Relaxed structures: MgCd3S2Se2

In MgCd3S2Se2, one Mg atom in 4 was replaced by Na, Ag or Bi. All runs used one cell of 32 atoms, in which the atoms and the lattice relaxed.

MgCd3S2Se2 (R3m), relaxed in r2SCAN+D4:
{"group": "R3m", "cell": {"a": 4.19, "c": 41.223}, "sites": [["Cd", "3a", 0, 0, 0.0009], ["Cd", "3a", 0, 0, 0.2464], ["Cd", "3a", 0, 0, 0.4985], ["Mg", "3a", 0, 0, 0.7539], ["S", "3a", 0, 0, 0.1849], ["S", "3a", 0, 0, 0.4367], ["Se", "3a", 0, 0, 0.6917], ["Se", "3a", 0, 0, 0.937]]}

Na substituting for Mg in MgCd3S2Se2 (R3m), 1 in 4, relaxed in r2SCAN:
{"group": "R3m", "cell": {"a": 8.424, "c": 41.685}, "sites": [["Cd", "3a", 0, 0, 0.5015], ["Cd", "3a", 0, 0, 0.7464], ["Cd", "3a", 0, 0, 0.9979], ["Cd", "9b", 0.167, 0.3341, 0.8334], ["Cd", "9b", 0.1675, 0.335, 0.0786], ["Cd", "9b", 0.1689, 0.3378, 0.331], ["Mg", "9b", 0.0044, 0.5022, 0.2554], ["Na", "3a", 0, 0, 0.256], ["S", "3a", 0, 0, 0.6867], ["S", "3a", 0, 0, 0.9367], ["S", "9b", 0.167, 0.3341, 0.0182], ["S", "9b", 0.1767, 0.3535, 0.2713], ["Se", "3a", 0, 0, 0.1889], ["Se", "3a", 0, 0, 0.4376], ["Se", "9b", 0.167, 0.3341, 0.77], ["Se", "9b", 0.1677, 0.3354, 0.5249]]}

Na substituting for Mg in MgCd3S2Se2 (R3m), 1 in 4, relaxed in PBEsol:
{"group": "R3m", "cell": {"a": 8.367, "c": 41.337}, "sites": [["Cd", "3a", 0, 0, 0.0019], ["Cd", "3a", 0, 0, 0.2536], ["Cd", "3a", 0, 0, 0.4986], ["Cd", "9b", 0.001, 0.5005, 0.5001], ["Cd", "9b", 0.0018, 0.5009, 0.2548], ["Cd", "9b", 0.0045, 0.5022, 0.002], ["Mg", "9b", 0.1687, 0.3374, 0.0778], ["Na", "3a", 0, 0, 0.7438], ["S", "3a", 0, 0, 0.0631], ["S", "3a", 0, 0, 0.3134], ["S", "9b", 0.0008, 0.5004, 0.3151], ["S", "9b", 0.0192, 0.5096, 0.0618], ["Se", "3a", 0, 0, 0.5626], ["Se", "3a", 0, 0, 0.8112], ["Se", "9b", 0.0009, 0.5004, 0.5635], ["Se", "9b", 0.0022, 0.5011, 0.8087]]}

Ag substituting for Mg in MgCd3S2Se2 (R3m), 1 in 4, spin-polarized, relaxed in r2SCAN:
{"group": "R3m", "cell": {"a": 8.417, "c": 41.316}, "sites": [["Ag", "3a", 0, 0, 0.2561], ["Cd", "3a", 0, 0, 0.5009], ["Cd", "3a", 0, 0, 0.7467], ["Cd", "3a", 0, 0, 0.998], ["Cd", "9b", 0.1668, 0.3336, 0.0791], ["Cd", "9b", 0.167, 0.3339, 0.8345], ["Cd", "9b", 0.1672, 0.3344, 0.331], ["Mg", "9b", 0.0016, 0.5008, 0.2545], ["S", "3a", 0, 0, 0.6857], ["S", "3a", 0, 0, 0.9364], ["S", "9b", 0.1668, 0.3336, 0.018], ["S", "9b", 0.1718, 0.3436, 0.27], ["Se", "3a", 0, 0, 0.1921], ["Se", "3a", 0, 0, 0.4368], ["Se", "9b", 0.1667, 0.3333, 0.5248], ["Se", "9b", 0.1673, 0.3347, 0.7705]]}

Ag substituting for Mg in MgCd3S2Se2 (R3m), 1 in 4, spin-polarized, relaxed in PBEsol:
{"group": "R3m", "cell": {"a": 8.351, "c": 40.981}, "sites": [["Ag", "3a", 0, 0, 0.744], ["Cd", "3a", 0, 0, 0.0017], ["Cd", "3a", 0, 0, 0.2536], ["Cd", "3a", 0, 0, 0.4992], ["Cd", "9b", 0.0003, 0.5002, 0.2543], ["Cd", "9b", 0.0007, 0.5004, 0.0023], ["Cd", "9b", 0.0019, 0.5009, 0.499], ["Mg", "9b", 0.1676, 0.3352, 0.0785], ["S", "3a", 0, 0, 0.0633], ["S", "3a", 0, 0, 0.3146], ["S", "9b", 0.0004, 0.5002, 0.3153], ["S", "9b", 0.0058, 0.5029, 0.0632], ["Se", "3a", 0, 0, 0.5632], ["Se", "3a", 0, 0, 0.8077], ["Se", "9b", 0.0004, 0.5002, 0.8087], ["Se", "9b", 0.0011, 0.5005, 0.563]]}

Ag substituting for Mg in MgCd3S2Se2 (R3m), 1 in 4, spin-polarized, relaxed in r2SCAN+D4:
{"group": "R3m", "cell": {"a": 8.384, "c": 41.162}, "sites": [["Ag", "3a", 0, 0, 0.2564], ["Cd", "3a", 0, 0, 0.5008], ["Cd", "3a", 0, 0, 0.7467], ["Cd", "3a", 0, 0, 0.998], ["Cd", "9b", 0.1668, 0.3336, 0.079], ["Cd", "9b", 0.1671, 0.3342, 0.8345], ["Cd", "9b", 0.1673, 0.3345, 0.3309], ["Mg", "9b", 0.0014, 0.5007, 0.2546], ["S", "3a", 0, 0, 0.6857], ["S", "3a", 0, 0, 0.9363], ["S", "9b", 0.1668, 0.3336, 0.0179], ["S", "9b", 0.1718, 0.3437, 0.2699], ["Se", "3a", 0, 0, 0.1923], ["Se", "3a", 0, 0, 0.4369], ["Se", "9b", 0.1667, 0.3334, 0.5249], ["Se", "9b", 0.1674, 0.3348, 0.7705]]}

Bi substituting for Mg in MgCd3S2Se2 (R3m), 1 in 4, spin-polarized, relaxed in r2SCAN:
{"group": "R3m", "cell": {"a": 8.506, "c": 41.435}, "sites": [["Bi", "3a", 0, 0, 0.2681], ["Cd", "3a", 0, 0, 0.5004], ["Cd", "3a", 0, 0, 0.7486], ["Cd", "3a", 0, 0, 0.998], ["Cd", "9b", 0.1668, 0.3336, 0.0792], ["Cd", "9b", 0.1693, 0.3386, 0.3336], ["Cd", "9b", 0.1701, 0.3403, 0.8333], ["Mg", "9b", 0.1685, 0.337, 0.5847], ["S", "3a", 0, 0, 0.6873], ["S", "3a", 0, 0, 0.9356], ["S", "9b", 0.0013, 0.5006, 0.684], ["S", "9b", 0.1859, 0.3719, 0.2715], ["Se", "3a", 0, 0, 0.191], ["Se", "3a", 0, 0, 0.4358], ["Se", "9b", 0.1677, 0.3353, 0.5228], ["Se", "9b", 0.168, 0.336, 0.7692]]}

Bi substituting for Mg in MgCd3S2Se2 (R3m), 1 in 4, spin-polarized, relaxed in PBEsol:
{"group": "R3m", "cell": {"a": 8.454, "c": 40.963}, "sites": [["Bi", "3a", 0, 0, 0.7326], ["Cd", "3a", 0, 0, 0.0016], ["Cd", "3a", 0, 0, 0.2509], ["Cd", "3a", 0, 0, 0.5001], ["Cd", "9b", 0.0002, 0.5001, 0.2543], ["Cd", "9b", 0.0053, 0.5027, 0.9995], ["Cd", "9b", 0.0077, 0.5038, 0.4999], ["Mg", "9b", 0.0051, 0.5026, 0.7487], ["S", "3a", 0, 0, 0.0642], ["S", "3a", 0, 0, 0.3126], ["S", "9b", 0.0382, 0.5191, 0.0618], ["S", "9b", 0.1671, 0.3342, 0.6496], ["Se", "3a", 0, 0, 0.5646], ["Se", "3a", 0, 0, 0.807], ["Se", "9b", 0.0015, 0.5008, 0.8111], ["Se", "9b", 0.0039, 0.5019, 0.5639]]}

Bi substituting for Mg in MgCd3S2Se2 (R3m), 1 in 4, spin-polarized, relaxed in r2SCAN+D4:
{"group": "R3m", "cell": {"a": 8.474, "c": 41.251}, "sites": [["Bi", "3a", 0, 0, 0.2684], ["Cd", "3a", 0, 0, 0.5004], ["Cd", "3a", 0, 0, 0.7488], ["Cd", "3a", 0, 0, 0.998], ["Cd", "9b", 0.1669, 0.3337, 0.0791], ["Cd", "9b", 0.1695, 0.339, 0.3336], ["Cd", "9b", 0.1703, 0.3406, 0.8333], ["Mg", "9b", 0.1687, 0.3374, 0.5846], ["S", "3a", 0, 0, 0.6874], ["S", "3a", 0, 0, 0.9355], ["S", "9b", 0.0013, 0.5006, 0.6839], ["S", "9b", 0.1862, 0.3723, 0.2715], ["Se", "3a", 0, 0, 0.1915], ["Se", "3a", 0, 0, 0.4358], ["Se", "9b", 0.1677, 0.3354, 0.5228], ["Se", "9b", 0.1682, 0.3364, 0.7693]]}
